Computed properties of Fe6RuIr (P-6m2)

This crystal was modelled from Fe3Ir (P63/mmc) by making a 1 + 1 superlattice of Ir and Ru (0001) planes.

Method
The geometry is from r2SCAN (VASP, 450 eV cutoff) under symmetry constraints. Values from PBEsol (VASP) and the machine-learned potential SevenNet-0 follow a separate relaxation.

Computing times, on virtual CPUs of a shared Intel Xeon server
Method | k-points | One run
r2SCAN (VASP) | 10×9×9 | not given
r2SCAN (GPAW) | 10×9×9 | 2.4 min on 8 CPUs
PBEsol (VASP) | 10×9×9 | not given
TM (VASP) | 10×9×9 | not given
LAK (VASP) | 10×9×9 | not given
SevenNet-0 | n/a | under 1 s on 1 CPU
One run is the wall time to compute the 8-atom cell from scratch, at fixed geometry with those k-points, plus any analysis of its bands, orbitals and charges, which differs between methods.

The properties listed below are for a state with no moment on Fe. The density of states is a broadened average over interpolated bands, and can be 20% or more from the value at the Fermi level itself. A review of the runs doubts the formation energy from r2SCAN (VASP) and TM (VASP), as a missing or small moment may come from starting with too little spin, or none.

Structure
The crystal is hexagonal (P-6m2). Its primitive cell in JSON:
{"lattice_angstrom": [[0.0, 0.0, -3.9674], [2.5233, -4.3704, 0.0], [-5.0465, 0.0, 0.0]], "species": ["Fe", "Fe", "Fe", "Fe", "Fe", "Fe", "Ru", "Ir"], "fractional": [[0.25, 0.159, 0.3181], [0.75, 0.8399, 0.6797], [0.75, 0.3203, 0.1601], [0.25, 0.6819, 0.841], [0.25, 0.159, 0.841], [0.75, 0.8399, 0.1601], [0.25, 0.6667, 0.3333], [0.75, 0.3333, 0.6667]]}

Properties
Property | r2SCAN | PBEsol | SevenNet-0
Formation energy (eV/atom) | 0.467 | −0.042 | −0.083
Volume per atom (Å³) | 10.94 | 10.81 | 12.00
Bulk modulus (GPa) | n/a | n/a | 151
Density of states within 0.4 eV of E_F (states/eV per atom) | 1.18 | 1.20 | n/a

It has no band gap in r2SCAN, and the states at the Fermi level are mainly Fe d.

Stability
At 0 K, SevenNet-0 finds no imaginary vibration in a supercell of 64 atoms. In r2SCAN it is unstable against its elements.